Relaxed structures from a DFT study of Mg on Zr's site in HfZrO4 (Cmmm)

They can include metastable forms and reference structures, such as a clean host or a free molecule. Learned potentials proposed many of the starting structures, and made any amorphous part.

A periodic cell (Hf12MgO48Zr11, charge -2), relaxed in r2SCAN:
72
Lattice="6.855 -6.8707 0 -6.855 -6.8707 0 0 0 -9.7154" pbc="T T T"
Hf -3.422 -10.244 -9.685
Hf -6.803 -6.869 -9.714
Hf -0.053 -6.867 -9.714
O 2.079 -6.868 -9.714
O 4.774 -6.868 -9.714
Hf -3.423 -3.487 -9.688
O -0.006 -12.409 -8.098
Zr 0.004 -10.303 -8.096
O -3.418 -8.989 -8.097
O 3.432 -8.984 -8.096
O 0.013 -8.197 -8.097
Mg -3.428 -6.874 -8.102
Zr 3.425 -6.869 -8.098
O 0.015 -5.538 -8.097
O 3.427 -4.75 -8.096
O -3.428 -4.74 -8.098
Zr 0.004 -3.432 -8.095
O -0.013 -1.326 -8.096
O -1.335 -10.299 -6.473
O 1.344 -10.308 -6.474
Hf -3.423 -10.245 -6.507
Hf -6.802 -6.867 -6.48
Hf -0.051 -6.867 -6.479
O 2.082 -6.869 -6.478
O 4.777 -6.863 -6.478
Hf -3.424 -3.488 -6.507
O -1.338 -3.439 -6.474
O 1.343 -3.42 -6.474
O -4.799 -6.87 -6.437
O -2.051 -6.866 -6.437
O -0.014 -12.407 -4.852
Zr 0.006 -10.303 -4.857
O 3.431 -8.981 -4.862
O 0.019 -8.197 -4.852
Zr -3.425 -6.866 -4.918
Zr 3.432 -6.866 -4.868
O 0.021 -5.536 -4.853
O 3.429 -4.751 -4.865
Zr 0.001 -3.432 -4.858
O -0.017 -1.326 -4.851
O -3.423 -8.989 -4.841
O -3.426 -4.743 -4.845
O -1.339 -10.304 -3.237
O 1.348 -10.303 -3.238
Hf 3.432 -10.282 -3.239
Hf -6.833 -6.865 -3.238
O -4.784 -6.867 -3.239
O -2.066 -6.865 -3.244
Hf -0.02 -6.866 -3.239
O 2.081 -6.866 -3.239
O 4.777 -6.864 -3.238
Hf 3.432 -3.453 -3.237
O -1.341 -3.434 -3.239
O 1.347 -3.429 -3.239
O -0.01 -12.407 -1.623
Zr 0.007 -10.301 -1.619
O -3.421 -8.987 -1.635
O 3.43 -8.98 -1.616
O 0.018 -8.197 -1.625
Zr -3.426 -6.866 -1.562
Zr 3.427 -6.868 -1.607
O 0.019 -5.536 -1.624
O 3.428 -4.752 -1.611
O -3.428 -4.745 -1.631
Zr 0.003 -3.432 -1.619
O -0.016 -1.327 -1.626
O -1.336 -10.296 -0.003
O 1.344 -10.305 -0.002
O -4.801 -6.879 -0.043
O -2.054 -6.865 -0.041
O -1.336 -3.44 -0.003
O 1.344 -3.42 -0.002

A periodic cell (Hf12MgO48Zr11), relaxed in r2SCAN:
72
Lattice="6.855 -6.8707 0 -6.855 -6.8707 0 0 0 -9.7154" pbc="T T T"
O -1.39 -10.252 -9.692
O 1.326 -10.268 -9.708
Hf 3.412 -10.284 -9.684
Hf -0.014 -6.867 -9.706
O 4.788 -6.869 -9.698
O 2.111 -6.826 -9.711
O -1.362 -3.415 -9.711
Hf -0.056 -0.075 -9.68
O -4.656 -7.318 -9.567
O -3.967 -8.444 -8.822
O 0.047 -12.429 -8.128
Zr -0.005 -10.309 -8.094
O 3.414 -8.931 -8.071
O 0.035 -8.196 -8.094
Zr 3.4 -6.849 -8.069
O 0.029 -5.548 -8.074
O -3.45 -4.685 -8.111
O 3.418 -4.607 -8.101
Zr -0.001 -3.457 -8.102
O -0.033 -1.345 -8.058
Mg -3.27 -6.656 -8.038
O -1.395 -10.274 -6.492
O 1.322 -10.309 -6.463
Hf -6.763 -6.861 -6.468
O -4.761 -6.851 -6.456
Hf -0.02 -6.88 -6.467
O 4.795 -6.805 -6.489
Hf -3.443 -3.481 -6.494
O -1.353 -3.449 -6.478
O 1.362 -3.411 -6.474
O -2.032 -6.895 -6.442
O 2.123 -6.827 -6.445
Hf 3.404 -3.611 -6.306
O -3.427 -9.028 -4.871
Zr -3.432 -6.887 -4.94
O 0.035 -5.542 -4.85
O -3.435 -4.765 -4.856
Zr -0.03 -3.431 -4.859
O 0.005 -12.409 -4.841
Zr -0.015 -10.305 -4.848
O 3.434 -9.011 -4.838
O 0.036 -8.206 -4.846
Zr 3.518 -6.969 -4.848
O 3.427 -4.809 -4.797
O -0.006 -1.316 -4.838
Hf -3.449 -10.276 -3.203
O -1.357 -10.335 -3.221
O 1.324 -10.314 -3.229
Hf -6.774 -6.861 -3.213
O -4.729 -6.872 -3.223
O -2.033 -6.876 -3.245
Hf 0.051 -6.871 -3.244
O 2.126 -6.884 -3.246
O 4.815 -6.842 -3.205
Hf -3.456 -3.48 -3.226
O -1.375 -3.471 -3.247
O 1.331 -3.423 -3.243
O -3.408 -8.963 -1.686
Zr -0.015 -10.303 -1.602
O 3.431 -8.979 -1.635
O 0.03 -8.202 -1.617
Zr -3.262 -6.859 -1.632
Zr 3.429 -6.894 -1.623
O 0.029 -5.553 -1.642
O -3.491 -4.768 -1.577
O 3.406 -4.734 -1.615
Zr -0.036 -3.459 -1.628
O -0.009 -1.337 -1.62
O 0.111 -12.443 -1.532
Hf 3.373 -3.418 -0.068
O -2.016 -6.77 -0.037
O 1.299 -3.523 -0.035

A periodic cell (Hf12MgO48Zr11, charge +2), relaxed in r2SCAN:
72
Lattice="6.855 -6.8707 0 -6.855 -6.8707 0 0 0 -9.7154" pbc="T T T"
O 1.329 -10.264 -9.707
Hf 3.409 -10.285 -9.682
O -1.393 -10.245 -9.69
Hf 0 -6.874 -9.699
O 4.78 -6.864 -9.701
Hf 6.771 -6.924 -9.675
O -2.033 -6.809 -9.713
O 2.104 -6.834 -9.712
O -1.361 -3.405 -9.709
O -4.664 -7.336 -9.568
O -3.962 -8.401 -8.852
O 0.041 -12.423 -8.124
Zr -0.01 -10.312 -8.089
O 3.414 -8.931 -8.069
O 0.031 -8.194 -8.089
Zr 3.4 -6.848 -8.067
O 0.02 -5.543 -8.082
O -3.447 -4.69 -8.108
O 3.422 -4.611 -8.11
Zr -0.017 -3.444 -8.092
O -0.037 -1.337 -8.065
Mg -3.261 -6.634 -8.019
O -1.396 -10.269 -6.489
O 1.326 -10.301 -6.465
Hf -6.772 -6.858 -6.47
O -4.755 -6.857 -6.479
Hf -0.011 -6.873 -6.46
O 4.794 -6.81 -6.487
Hf -3.445 -3.472 -6.489
O -1.354 -3.444 -6.468
O 1.367 -3.404 -6.485
O -2.03 -6.894 -6.448
O 2.117 -6.826 -6.447
Hf 3.409 -3.622 -6.313
O -3.432 -9.029 -4.88
Zr -3.435 -6.9 -4.947
O 0.038 -5.534 -4.851
O -3.437 -4.781 -4.86
Zr -0.018 -3.423 -4.855
O 0.016 -12.407 -4.843
Zr -0.016 -10.298 -4.849
O 3.434 -9.018 -4.831
O 0.033 -8.197 -4.843
Zr 3.515 -6.976 -4.847
O 3.427 -4.817 -4.802
O 0.01 -1.31 -4.836
O -2.034 -6.886 -3.251
Hf -3.444 -10.286 -3.22
O -1.356 -10.337 -3.225
O 1.328 -10.315 -3.228
O -4.724 -6.876 -3.213
Hf 0.056 -6.862 -3.246
O 2.118 -6.879 -3.241
O 4.818 -6.854 -3.206
Hf -6.78 -6.85 -3.211
Hf -3.454 -3.49 -3.227
O -1.37 -3.47 -3.243
O 1.334 -3.428 -3.233
O -3.395 -8.977 -1.691
Zr -0.016 -10.305 -1.605
O 3.43 -8.99 -1.638
O 0.017 -8.196 -1.616
Zr -3.262 -6.878 -1.65
Zr 3.425 -6.912 -1.627
O 0.006 -5.547 -1.619
O -3.471 -4.787 -1.567
O 3.413 -4.748 -1.623
Zr -0.042 -3.437 -1.626
O 0 -1.328 -1.609
O 0.107 -12.437 -1.532
Hf 3.388 -3.452 -0.095
O 1.316 -3.489 -0.021

A periodic cell (Hf12MgO48Zr11, charge +1, atomic moments summing to 0.9 μB), relaxed in r2SCAN:
72
Lattice="6.855 -6.8707 0 -6.855 -6.8707 0 0 0 -9.7154" pbc="T T T"
O -1.393 -10.25 -9.692
O 1.329 -10.267 -9.714
Hf 3.41 -10.294 -9.685
Hf 0.01 -6.884 -9.698
O 4.756 -6.851 -9.705
Hf 6.726 -6.921 -9.684
O -2.064 -6.847 -9.68
O -4.651 -7.313 -9.561
O -3.954 -8.344 -8.859
O 0.045 -12.431 -8.131
Zr 0.001 -10.313 -8.094
O 3.416 -8.934 -8.076
O 0.038 -8.198 -8.094
Zr 3.38 -6.862 -8.06
O 0.015 -5.551 -8.089
O -3.449 -4.681 -8.108
O 3.417 -4.607 -8.117
Zr -0.024 -3.455 -8.095
O -0.039 -1.337 -8.08
Mg -3.266 -6.596 -7.993
O -1.391 -10.268 -6.497
O 1.325 -10.307 -6.468
Hf -6.766 -6.868 -6.472
O -4.75 -6.87 -6.501
O -2.045 -6.911 -6.46
Hf -0.026 -6.88 -6.465
O 4.79 -6.808 -6.496
Hf -3.443 -3.476 -6.49
O -1.347 -3.448 -6.469
O 1.372 -3.392 -6.497
O 2.113 -6.827 -6.448
Hf 3.415 -3.624 -6.321
Zr -3.448 -6.901 -4.968
O -3.43 -9.04 -4.881
Zr 3.52 -6.98 -4.857
O 0.033 -5.541 -4.855
O -3.438 -4.784 -4.865
Zr -0.01 -3.428 -4.857
O 0.022 -12.416 -4.846
Zr -0.007 -10.305 -4.85
O 3.436 -9.023 -4.831
O 0.035 -8.2 -4.843
O 3.431 -4.817 -4.809
O 0.006 -1.314 -4.839
O -2.035 -6.886 -3.265
O 2.119 -6.884 -3.25
Hf -3.439 -10.284 -3.229
O -1.352 -10.343 -3.228
O 1.333 -10.322 -3.226
Hf -6.781 -6.858 -3.215
O -4.724 -6.891 -3.216
Hf 0.055 -6.864 -3.247
O 4.812 -6.863 -3.208
Hf -3.447 -3.506 -3.232
O -1.361 -3.471 -3.242
O 1.338 -3.435 -3.231
O -3.387 -8.99 -1.682
Zr -3.254 -6.885 -1.695
Zr -0.007 -10.304 -1.609
O 3.429 -9.004 -1.643
O 0.011 -8.197 -1.617
Zr 3.412 -6.938 -1.64
O -0.013 -5.555 -1.61
O -3.46 -4.805 -1.567
O 3.413 -4.769 -1.64
Zr -0.035 -3.44 -1.625
O 0.001 -1.33 -1.602
O 0.109 -12.442 -1.534
Hf 3.399 -3.504 -0.126
O 2.102 -6.837 -0.004
O 1.334 -3.467 -0.012
O -1.358 -3.414 0

A periodic cell (Hf12MgO48Zr11, charge +1, atomic moments summing to 0.9 μB), relaxed in r2SCAN:
72
Lattice="6.855 -6.8707 0 -6.855 -6.8707 0 0 0 -9.7154" pbc="T T T"
Hf -3.426 -10.258 -9.687
Hf 0.183 -6.87 -9.708
Hf 6.674 -6.87 -9.708
Hf -3.426 -3.486 -9.687
O -4.153 -6.862 -9.63
O -2.686 -6.868 -9.634
O 0.043 -12.43 -8.138
Zr 0.002 -10.305 -8.097
O -3.425 -8.991 -8.077
O 3.429 -8.973 -8.109
O -0.039 -8.181 -8.138
O -0.039 -5.56 -8.138
O -3.424 -4.751 -8.076
O 3.429 -4.769 -8.108
Zr 0.003 -3.435 -8.098
O 0.043 -1.31 -8.139
Zr 3.429 -6.871 -8.036
Mg -3.423 -6.879 -7.807
Hf -3.426 -10.278 -6.492
O -1.338 -10.315 -6.482
O 1.342 -10.295 -6.483
Hf -6.816 -6.87 -6.478
Hf -0.035 -6.87 -6.477
O 2.082 -6.871 -6.485
O 4.777 -6.871 -6.486
Hf -3.426 -3.462 -6.493
O -1.338 -3.426 -6.482
O 1.341 -3.446 -6.482
O -4.819 -6.871 -6.435
O -2.031 -6.872 -6.433
Zr -3.425 -6.869 -5.001
O -0.023 -12.419 -4.854
Zr 0.002 -10.305 -4.859
O 3.429 -8.965 -4.855
O 0.027 -8.193 -4.853
Zr 3.43 -6.87 -4.877
O 0.026 -5.548 -4.853
O 3.429 -4.775 -4.855
Zr 0.002 -3.435 -4.858
O -0.023 -1.322 -4.854
O -3.426 -8.992 -4.847
O -3.425 -4.749 -4.847
O -4.804 -6.87 -3.339
O -2.047 -6.87 -3.338
Hf 0.021 -6.87 -3.255
Hf 6.839 -6.871 -3.255
O -1.34 -10.325 -3.227
O 1.344 -10.287 -3.228
Hf 3.429 -10.269 -3.247
O 2.081 -6.871 -3.231
O 4.778 -6.871 -3.23
O 1.344 -3.453 -3.228
Hf 3.429 -3.471 -3.248
O -1.34 -3.415 -3.227
Zr -3.425 -6.871 -1.93
Zr 3.429 -6.87 -1.668
O 0.085 -12.439 -1.583
Zr 0.001 -10.306 -1.616
O -3.427 -8.954 -1.644
O 3.429 -8.974 -1.607
O -0.08 -8.172 -1.583
O -0.08 -5.568 -1.583
O -3.426 -4.786 -1.646
O 3.429 -4.767 -1.608
Zr 0.001 -3.434 -1.616
O 0.085 -1.301 -1.583
O -1.345 -10.329 -0.004
O 1.349 -10.284 -0.004
O 2.104 -6.87 -0.005
O 4.754 -6.87 -0.006
O 1.349 -3.458 -0.004
O -1.345 -3.412 -0.004

A periodic cell (Hf24MgO96Zr23, charge -2), relaxed in r2SCAN:
144
Lattice="-13.71 0 0 -6.855 -6.8707 9.7154 -6.855 6.8707 9.7154" pbc="T T T"
Hf -13.657 0 0.008
Hf -6.909 0 0.008
O -4.775 0 -0.001
O -2.081 0 -0.001
Mg -10.283 -0.004 1.618
Zr -3.428 0 1.619
O -15.791 0 3.238
Hf -13.657 0 3.23
Hf -6.908 0 3.23
O -4.775 0 3.238
O -11.654 -0.001 3.257
O -8.911 0 3.257
Zr -10.283 0 4.749
Zr -3.428 0 4.837
Zr -13.711 -3.434 4.856
Zr -6.854 -3.434 4.856
O -10.283 -2.117 4.863
O -3.428 -2.117 4.857
O -13.725 -1.329 4.86
O -6.841 -1.329 4.86
O -13.724 1.329 4.86
O -6.841 1.329 4.86
O -10.283 2.118 4.862
O -3.428 2.117 4.857
Zr -13.711 3.434 4.855
Zr -6.854 3.434 4.855
Hf -17.138 -3.426 6.497
O -15.055 -3.437 6.479
O -12.366 -3.435 6.474
Hf -10.283 -3.445 6.456
O -8.2 -3.435 6.474
O -5.511 -3.437 6.48
O -15.791 0 6.478
Hf -13.702 0 6.47
O -11.635 0 6.466
O -8.931 0 6.466
Hf -6.864 0 6.471
O -4.774 0 6.478
Hf -17.138 3.426 6.497
O -15.055 3.436 6.479
O -12.366 3.434 6.474
Hf -10.283 3.445 6.456
O -8.2 3.434 6.474
O -5.511 3.436 6.479
Zr -10.283 0 8.05
O -13.696 -5.542 8.093
O -6.869 -5.542 8.094
O -17.138 -4.753 8.092
O -10.283 -4.754 8.097
Zr -13.709 -3.437 8.098
Zr -6.856 -3.437 8.098
O -17.138 -2.112 8.101
O -10.283 -2.116 8.091
O -13.708 -1.323 8.096
O -6.857 -1.323 8.096
Zr -17.138 0 8.094
O -13.708 1.323 8.096
O -6.857 1.323 8.096
O -17.138 2.112 8.101
O -10.283 2.116 8.091
Zr -13.709 3.437 8.098
Zr -6.856 3.437 8.098
O -17.137 4.753 8.091
O -10.283 4.754 8.097
O -13.696 5.542 8.093
O -6.87 5.542 8.093
Hf -17.137 -3.491 9.75
O -19.226 -3.433 9.713
O -15.049 -3.434 9.713
O -12.362 -3.427 9.716
Hf -10.283 -3.434 9.712
O -8.204 -3.427 9.716
O -18.489 0 9.719
O -15.786 0 9.719
Hf -13.705 0 9.714
O -11.625 0 9.708
O -8.94 0 9.708
Hf -6.86 0 9.714
O -19.226 3.434 9.713
O -15.049 3.433 9.713
O -12.362 3.426 9.716
Hf -10.283 3.434 9.712
O -8.204 3.426 9.716
Hf -17.137 3.49 9.749
O -20.584 -5.54 11.334
O -13.691 -5.54 11.334
O -10.283 -4.751 11.334
O -17.138 -4.744 11.334
Zr -20.561 -3.44 11.334
Zr -13.714 -3.44 11.334
O -17.138 -2.111 11.335
O -10.283 -2.109 11.334
O -20.572 -1.323 11.334
O -13.704 -1.323 11.334
Zr -17.138 0 11.335
Zr -10.283 0 11.334
O -20.572 1.322 11.334
O -13.704 1.322 11.334
O -17.138 2.112 11.335
O -10.283 2.109 11.334
Zr -20.562 3.44 11.334
Zr -13.714 3.44 11.334
O -17.137 4.743 11.334
O -10.283 4.751 11.334
O -20.585 5.54 11.334
O -13.691 5.54 11.334
Hf -17.138 -3.491 12.919
Hf -17.138 3.491 12.92
O -21.914 -3.427 12.952
O -19.226 -3.433 12.956
O -15.049 -3.434 12.956
O -12.362 -3.427 12.953
Hf -10.283 -3.434 12.957
O -22.65 0 12.961
Hf -20.57 0 12.954
O -18.49 0 12.95
O -15.786 0 12.95
Hf -13.705 0 12.954
O -11.625 0 12.96
O -21.914 3.426 12.953
O -19.226 3.434 12.956
O -15.049 3.433 12.956
O -12.362 3.426 12.953
Hf -10.283 3.433 12.957
O -23.993 -2.116 14.578
O -17.138 -2.112 14.568
O -20.568 -1.323 14.573
O -13.708 -1.323 14.573
Zr -23.993 0 14.619
Zr -17.138 0 14.575
O -20.568 1.323 14.573
O -13.708 1.323 14.573
O -23.993 2.116 14.578
O -17.138 2.112 14.568
O -22.641 0 16.203
Hf -20.574 0 16.199
O -18.484 0 16.191
O -15.791 0 16.191
Hf -13.701 0 16.199
O -11.635 0 16.203
Zr -17.138 0 17.831
Zr -23.993 0 17.92
O -25.364 -0.002 19.412
O -22.621 0 19.412

A periodic cell (Hf24MgO96Zr23), relaxed in r2SCAN:
144
Lattice="-13.71 0 0 -6.855 -6.8707 9.7154 -6.855 6.8707 9.7154" pbc="T T T"
Zr -3.441 -0.017 1.647
Mg -10.136 0.21 1.671
O -15.774 -0.001 3.228
Hf -13.623 -0.005 3.235
O -11.616 0.003 3.247
O -8.898 -0.041 3.244
Hf -6.881 -0.004 3.232
O -4.757 -0.021 3.246
Zr -17.105 -0.014 4.842
Zr -10.275 -0.018 4.756
O -10.281 2.104 4.844
O -3.426 2.103 4.824
Zr -6.853 3.426 4.845
Zr -13.729 -3.426 4.858
Zr -6.857 -3.43 4.859
O -10.279 -2.158 4.867
O -17.128 -2.13 4.864
O -13.714 -1.326 4.862
O -6.836 -1.337 4.858
O -13.702 1.325 4.853
O -6.843 1.319 4.855
Zr -13.707 3.428 4.852
Hf -17.15 3.43 6.421
O -8.219 3.42 6.448
O -15.056 -3.454 6.483
O -8.194 -3.461 6.497
Hf -17.14 -3.45 6.486
O -12.353 -3.424 6.469
O -5.509 -3.445 6.465
O -15.779 0.013 6.481
Hf -13.688 0.01 6.474
O -11.62 -0.01 6.467
O -8.926 -0.026 6.469
Hf -6.855 -0.013 6.466
O -4.761 0.004 6.47
O -15.061 3.426 6.458
O -12.373 3.436 6.485
Hf -10.296 3.402 6.468
O -5.522 3.426 6.469
Hf -10.276 -3.402 6.554
O -17.11 4.765 7.988
O -13.652 -5.535 8.073
O -17.186 -4.773 8.123
O -10.274 -4.764 8.112
Zr -6.827 -3.455 8.106
Zr -13.692 -3.429 8.095
O -17.128 -2.104 8.079
O -10.275 -2.112 8.127
O -13.705 -1.313 8.097
O -6.829 -1.344 8.095
Zr -17.133 -0.014 8.077
Zr -10.272 0.013 8.055
O -13.716 1.338 8.098
O -6.878 1.299 8.086
O -17.154 2.132 8.066
O -10.28 2.11 8.096
Zr -6.899 3.401 8.074
Zr -13.741 3.452 8.09
O -10.28 4.748 8.086
O -6.859 5.519 8.085
O -13.702 5.558 8.085
O -6.729 -5.592 8.166
Hf -17.194 3.454 9.599
O -15.725 -6.763 9.685
Hf -13.712 -6.849 9.718
O -8.187 -3.457 9.712
O -19.206 -3.398 9.717
Hf -17.123 -3.421 9.737
O -15.042 -3.421 9.702
O -12.352 -3.429 9.716
Hf -10.272 -3.449 9.741
O -18.473 0.041 9.715
O -15.79 0.047 9.716
Hf -13.695 0.011 9.714
O -11.62 0.008 9.708
O -8.926 -0.005 9.706
Hf -6.853 -0.021 9.709
O -19.266 3.34 9.666
O -12.387 3.432 9.707
Hf -10.302 3.437 9.715
O -8.22 3.434 9.72
O -15.105 3.507 9.729
O -8.915 6.831 9.719
Hf -6.91 6.783 9.74
O -18.365 6.411 9.857
O -17.671 5.303 10.609
O -20.507 -5.577 11.291
O -13.672 -5.536 11.344
O -10.273 -4.77 11.332
O -17.143 -4.692 11.312
Zr -20.545 -3.456 11.331
Zr -13.706 -3.431 11.33
O -17.127 -2.052 11.342
O -10.27 -2.113 11.331
O -20.545 -1.334 11.336
O -13.708 -1.31 11.335
Zr -17.135 0.042 11.323
Zr -10.266 0.003 11.316
O -20.563 1.307 11.334
O -13.712 1.338 11.335
O -10.289 2.11 11.33
O -17.144 2.281 11.322
Zr -20.563 3.407 11.321
Zr -13.725 3.451 11.327
O -10.293 4.746 11.337
O -13.682 5.552 11.321
O -20.595 5.51 11.355
Hf -17.135 -3.474 12.92
O -21.901 -3.447 12.94
O -15.051 -3.427 12.946
O -12.357 -3.425 12.946
Hf -10.275 -3.443 12.938
O -11.617 0.009 12.947
O -15.781 0.063 12.944
O -21.911 3.407 12.949
O -15.104 3.485 12.939
O -19.214 -3.433 12.954
O -22.634 0.003 12.952
Hf -20.556 -0.009 12.953
Hf -13.691 0.008 12.954
O -18.456 0.06 12.961
O -12.379 3.425 12.952
Hf -10.287 3.425 12.955
O -19.198 3.456 12.951
Hf -17.157 3.268 13.139
O -10.276 -2.111 14.545
O -17.132 -2.13 14.571
O -20.54 -1.324 14.569
O -13.698 -1.317 14.574
Zr -17.085 -0.092 14.582
Zr -10.288 0.001 14.571
O -20.541 1.328 14.566
O -13.699 1.326 14.58
O -23.991 2.106 14.575
O -17.128 2.067 14.65
O -22.606 0.011 16.183
Hf -20.514 0.009 16.183
O -18.448 -0.021 16.182
O -15.756 0.004 16.206
Hf -13.647 -0.007 16.205
O -11.588 0 16.205
Zr -23.826 -0.006 17.83
Zr -17.133 -0.015 17.812
O -18.454 0.002 19.424

A periodic cell (Hf24MgO96Zr23, charge +1, atomic moments summing to 0.9 μB), relaxed in r2SCAN:
144
Lattice="-13.71 0 0 -6.855 -6.8707 9.7154 -6.855 6.8707 9.7154" pbc="T T T"
Hf -6.852 0.007 0.01
Zr -3.464 -0.019 1.657
Mg -10.128 0.267 1.723
O -15.777 -0.007 3.217
Hf -13.625 -0.003 3.229
O -11.609 -0.007 3.227
Hf -6.886 -0.004 3.241
O -4.766 -0.023 3.249
O -8.9 -0.044 3.26
Zr -17.102 -0.02 4.843
Zr -10.284 -0.025 4.768
O -13.697 1.324 4.846
O -10.283 2.102 4.84
O -3.424 2.099 4.814
Zr -13.716 -3.423 4.859
Zr -6.853 -3.429 4.861
O -10.283 -2.165 4.861
O -17.129 -2.136 4.865
O -13.706 -1.324 4.856
O -6.834 -1.336 4.862
O -6.843 1.323 4.856
Hf -17.145 3.43 6.393
Hf -17.137 -3.463 6.474
O -15.054 -3.455 6.474
O -8.194 -3.459 6.492
O -5.505 -3.455 6.468
O -12.355 -3.434 6.475
O -15.778 0.003 6.475
Hf -13.69 0.012 6.47
O -11.621 -0.013 6.466
O -8.926 -0.022 6.465
Hf -6.853 -0.006 6.467
O -4.758 -0.002 6.465
O -15.059 3.425 6.455
O -12.37 3.44 6.481
Hf -10.29 3.397 6.469
O -8.21 3.428 6.458
O -5.514 3.433 6.469
Hf -10.275 -3.402 6.554
O -17.146 2.105 8.038
O -17.101 4.748 7.992
O -13.707 -5.547 8.087
O -17.158 -4.797 8.131
O -10.279 -4.769 8.108
Zr -13.702 -3.423 8.096
Zr -6.833 -3.447 8.103
O -17.129 -2.122 8.071
O -10.275 -2.112 8.123
O -13.711 -1.314 8.091
O -6.829 -1.337 8.092
Zr -17.133 -0.05 8.07
Zr -10.271 0.011 8.053
O -13.716 1.338 8.095
O -6.858 1.313 8.091
O -10.281 2.11 8.095
Zr -13.728 3.447 8.083
Zr -6.887 3.415 8.072
O -10.284 4.748 8.084
O -6.855 5.531 8.099
O -13.722 5.56 8.084
O -6.746 -5.586 8.16
Hf -17.167 3.374 9.55
O -15.774 -6.835 9.737
Hf -10.276 -3.45 9.734
O -8.19 -3.457 9.71
O -19.206 -3.4 9.711
Hf -17.127 -3.418 9.738
O -15.048 -3.416 9.703
O -12.358 -3.437 9.712
O -18.47 0.042 9.708
O -15.793 0.047 9.709
Hf -13.697 0.007 9.71
O -11.622 0.007 9.702
O -8.923 -0.002 9.698
Hf -6.851 -0.017 9.706
O -19.232 3.399 9.692
O -12.386 3.435 9.707
Hf -10.3 3.435 9.712
O -8.211 3.436 9.712
O -15.104 3.506 9.725
O -8.948 6.844 9.716
Hf -6.981 6.813 9.736
O -11.62 6.865 9.706
O -18.371 6.414 9.846
O -17.666 5.393 10.533
O -20.513 -5.571 11.289
O -13.696 -5.542 11.337
O -10.281 -4.774 11.325
O -17.144 -4.676 11.316
Zr -20.547 -3.447 11.328
Zr -13.709 -3.429 11.329
O -10.271 -2.114 11.323
O -17.129 -2.048 11.339
O -20.544 -1.328 11.332
O -13.713 -1.312 11.332
Zr -17.136 0.038 11.318
Zr -10.263 0.002 11.297
O -20.558 1.314 11.328
O -13.716 1.335 11.331
O -10.283 2.111 11.327
O -17.138 2.279 11.315
Zr -20.58 3.411 11.328
Zr -13.722 3.441 11.328
O -10.292 4.747 11.332
O -20.588 5.521 11.336
O -13.691 5.549 11.325
Hf -17.136 -3.458 12.929
O -21.901 -3.445 12.936
O -15.052 -3.422 12.949
O -12.358 -3.429 12.942
Hf -10.275 -3.447 12.922
O -22.638 0.003 12.945
Hf -20.557 -0.006 12.949
Hf -13.697 0.005 12.95
O -11.622 0.007 12.929
O -15.785 0.065 12.945
O -12.378 3.426 12.949
Hf -10.288 3.426 12.949
O -19.188 3.47 12.936
O -15.101 3.479 12.94
O -19.214 -3.426 12.951
O -18.456 0.061 12.96
O -21.908 3.414 12.952
Hf -17.148 3.246 13.145
O -10.28 -2.113 14.533
Zr -10.307 0 14.533
Zr -20.562 -3.441 14.562
Zr -13.705 -3.442 14.558
O -17.131 -2.129 14.577
O -20.543 -1.32 14.566
O -13.695 -1.314 14.574
Zr -17.087 -0.094 14.576
O -20.54 1.33 14.562
O -13.695 1.324 14.579
O -10.285 2.099 14.566
O -17.13 2.057 14.661
O -22.61 0.001 16.153
Hf -20.515 0.01 16.175
O -18.46 -0.018 16.179
O -15.761 -0.003 16.21
Hf -13.659 -0.002 16.202
O -11.582 -0.009 16.212
Zr -23.816 -0.021 17.761
Zr -17.156 -0.017 17.801

A periodic cell (Hf12MgO48Zr11, charge +1, net moment 1 μB), relaxed in HSE06:
72
Lattice="6.855 -6.8707 0 -6.855 -6.8707 0 0 0 -9.7154" pbc="T T T"
O -1.385 -10.262 -9.693
O 1.316 -10.277 -9.714
Hf 3.413 -10.306 -9.691
Hf -0.037 -6.87 -9.703
Hf 6.671 -6.906 -9.693
O 4.72 -6.837 -9.708
O -4.638 -7.382 -9.51
O -4.007 -8.317 -8.847
O 0.038 -12.421 -8.136
Zr 0 -10.303 -8.095
O 3.41 -8.93 -8.084
O 0.037 -8.202 -8.092
Zr 3.351 -6.874 -8.061
O 0.005 -5.541 -8.081
O -3.437 -4.68 -8.103
O 3.413 -4.641 -8.108
Zr -0.023 -3.455 -8.095
O -0.034 -1.338 -8.093
Mg -3.189 -6.575 -7.977
O -1.384 -10.281 -6.497
O 1.313 -10.308 -6.469
Hf -6.763 -6.861 -6.48
O -4.739 -6.863 -6.495
Hf -0.014 -6.882 -6.46
O 4.777 -6.813 -6.503
Hf -3.444 -3.462 -6.487
O -1.334 -3.435 -6.468
O 1.368 -3.398 -6.5
O -2.037 -6.904 -6.419
O 2.131 -6.826 -6.437
Hf 3.418 -3.658 -6.311
Zr -3.461 -6.898 -4.963
O -3.433 -9.035 -4.897
Zr 3.549 -6.979 -4.853
O 0.046 -5.525 -4.853
O -3.44 -4.785 -4.865
Zr -0.008 -3.422 -4.858
O 0.011 -12.409 -4.844
Zr -0.006 -10.304 -4.849
O 3.44 -9.013 -4.832
O 0.041 -8.212 -4.845
O 3.438 -4.83 -4.785
O 0.006 -1.317 -4.847
O -2.038 -6.889 -3.274
Hf 0.073 -6.862 -3.253
O 2.136 -6.896 -3.261
Hf -3.437 -10.251 -3.237
O -1.342 -10.32 -3.228
O 1.32 -10.326 -3.228
Hf -6.776 -6.863 -3.215
O -4.703 -6.903 -3.211
O 4.803 -6.881 -3.2
Hf -3.445 -3.505 -3.235
O -1.347 -3.464 -3.245
O 1.331 -3.413 -3.234
Zr -3.205 -6.879 -1.7
O 3.413 -4.782 -1.659
Zr -0.003 -10.295 -1.611
O -3.393 -8.989 -1.648
O 3.426 -8.998 -1.638
O 0.017 -8.2 -1.623
Zr 3.386 -6.948 -1.647
O 0.009 -5.542 -1.631
O -3.468 -4.81 -1.58
Zr -0.025 -3.444 -1.626
O -0.001 -1.331 -1.594
O 0.086 -12.43 -1.545
Hf 3.394 -3.553 -0.132
O -2.073 -6.828 -0.008
O 2.098 -6.831 -0.007
O 1.324 -3.474 -0.008
O -1.344 -3.414 -0.004
